Relaxed structures: YTi3N4

In YTi3N4, every Y atom was replaced by Sc, Er or Lu. Each began in the structure of YTi3N4, and the atoms and the lattice relaxed within its symmetry.

YTi3N4 (P63/mmc), relaxed in PBEsol:
{"group": "P6_3/mmc", "cell": {"a": 3.057, "c": 20.332}, "sites": [["N", "4e", 0, 0, 0.1737], ["N", "4f", "1/3", "2/3", 0.0584], ["Ti", "2a", 0, 0, 0], ["Ti", "4f", "1/3", "2/3", 0.6177], ["Y", "2c", "1/3", "2/3", 0.25]]}

YTi3N4 (P63/mmc), relaxed in HSE12s:
{"group": "P6_3/mmc", "cell": {"a": 3.052, "c": 20.326}, "sites": [["N", "4e", 0, 0, 0.1733], ["N", "4f", "1/3", "2/3", 0.0585], ["Ti", "2a", 0, 0, 0], ["Ti", "4f", "1/3", "2/3", 0.6177], ["Y", "2c", "1/3", "2/3", 0.25]]}

YTi3N4 (P63/mmc), relaxed in HSE06:
{"group": "P6_3/mmc", "cell": {"a": 3.062, "c": 20.359}, "sites": [["N", "4e", 0, 0, 0.1736], ["N", "4f", "1/3", "2/3", 0.0585], ["Ti", "2a", 0, 0, 0], ["Ti", "4f", "1/3", "2/3", 0.6177], ["Y", "2c", "1/3", "2/3", 0.25]]}

ScTi3N4 (P63/mmc), relaxed in r2SCAN:
{"group": "P6_3/mmc", "cell": {"a": 3.023, "c": 19.982}, "sites": [["N", "4e", 0, 0, 0.1803], ["N", "4f", "1/3", "2/3", 0.0606], ["Sc", "2c", "1/3", "2/3", 0.25], ["Ti", "2a", 0, 0, 0], ["Ti", "4f", "1/3", "2/3", 0.6219]]}

ScTi3N4 (P63/mmc), relaxed in HSE06:
{"group": "P6_3/mmc", "cell": {"a": 3.007, "c": 19.875}, "sites": [["N", "4e", 0, 0, 0.1802], ["N", "4f", "1/3", "2/3", 0.0606], ["Sc", "2c", "1/3", "2/3", 0.25], ["Ti", "2a", 0, 0, 0], ["Ti", "4f", "1/3", "2/3", 0.6216]]}

ErTi3N4 (P63/mmc), spin-polarized, relaxed in r2SCAN:
{"group": "P6_3/mmc", "cell": {"a": 3.066, "c": 20.438}, "sites": [["Er", "2c", "1/3", "2/3", 0.25], ["N", "4e", 0, 0, 0.1743], ["N", "4f", "1/3", "2/3", 0.0587], ["Ti", "2a", 0, 0, 0], ["Ti", "4f", "1/3", "2/3", 0.6185]]}

ErTi3N4 (P63/mmc), spin-polarized, relaxed in HSE06:
{"group": "P6_3/mmc", "cell": {"a": 3.054, "c": 20.418}, "sites": [["Er", "2c", "1/3", "2/3", 0.25], ["N", "4e", 0, 0, 0.1728], ["N", "4f", "1/3", "2/3", 0.0581], ["Ti", "2a", 0, 0, 0], ["Ti", "4f", "1/3", "2/3", 0.6184]]}

LuTi3N4 (P63/mmc), relaxed in r2SCAN:
{"group": "P6_3/mmc", "cell": {"a": 3.062, "c": 20.229}, "sites": [["Lu", "2c", "1/3", "2/3", 0.25], ["N", "4e", 0, 0, 0.1769], ["N", "4f", "1/3", "2/3", 0.0594], ["Ti", "2a", 0, 0, 0], ["Ti", "4f", "1/3", "2/3", 0.6193]]}

LuTi3N4 (P63/mmc), relaxed in HSE12s:
{"group": "P6_3/mmc", "cell": {"a": 3.04, "c": 20.136}, "sites": [["Lu", "2c", "1/3", "2/3", 0.25], ["N", "4e", 0, 0, 0.1757], ["N", "4f", "1/3", "2/3", 0.0592], ["Ti", "2a", 0, 0, 0], ["Ti", "4f", "1/3", "2/3", 0.6187]]}

LuTi3N4 (P63/mmc), relaxed in HSE06:
{"group": "P6_3/mmc", "cell": {"a": 3.049, "c": 20.166}, "sites": [["Lu", "2c", "1/3", "2/3", 0.25], ["N", "4e", 0, 0, 0.1761], ["N", "4f", "1/3", "2/3", 0.0592], ["Ti", "2a", 0, 0, 0], ["Ti", "4f", "1/3", "2/3", 0.6188]]}

ScTi3N4 (P63/mmc), held on the lattice of YTi3N4, relaxed in PBEsol:
{"group": "P6_3/mmc", "cell": {"a": 3.057, "c": 20.332}, "sites": [["N", "4e", 0, 0, 0.1801], ["N", "4f", "1/3", "2/3", 0.0604], ["Sc", "2c", "1/3", "2/3", 0.25], ["Ti", "2a", 0, 0, 0], ["Ti", "4f", "1/3", "2/3", 0.6218]]}

ScTi3N4 (P63/mmc), held on the lattice of YTi3N4, relaxed in r2SCAN:
{"group": "P6_3/mmc", "cell": {"a": 3.08, "c": 20.467}, "sites": [["N", "4e", 0, 0, 0.18], ["N", "4f", "1/3", "2/3", 0.0604], ["Sc", "2c", "1/3", "2/3", 0.25], ["Ti", "2a", 0, 0, 0], ["Ti", "4f", "1/3", "2/3", 0.6218]]}

ScTi3N4 (P63/mmc), held on the lattice of YTi3N4, relaxed in HSE06:
{"group": "P6_3/mmc", "cell": {"a": 3.062, "c": 20.359}, "sites": [["N", "4e", 0, 0, 0.1798], ["N", "4f", "1/3", "2/3", 0.0605], ["Sc", "2c", "1/3", "2/3", 0.25], ["Ti", "2a", 0, 0, 0], ["Ti", "4f", "1/3", "2/3", 0.6215]]}
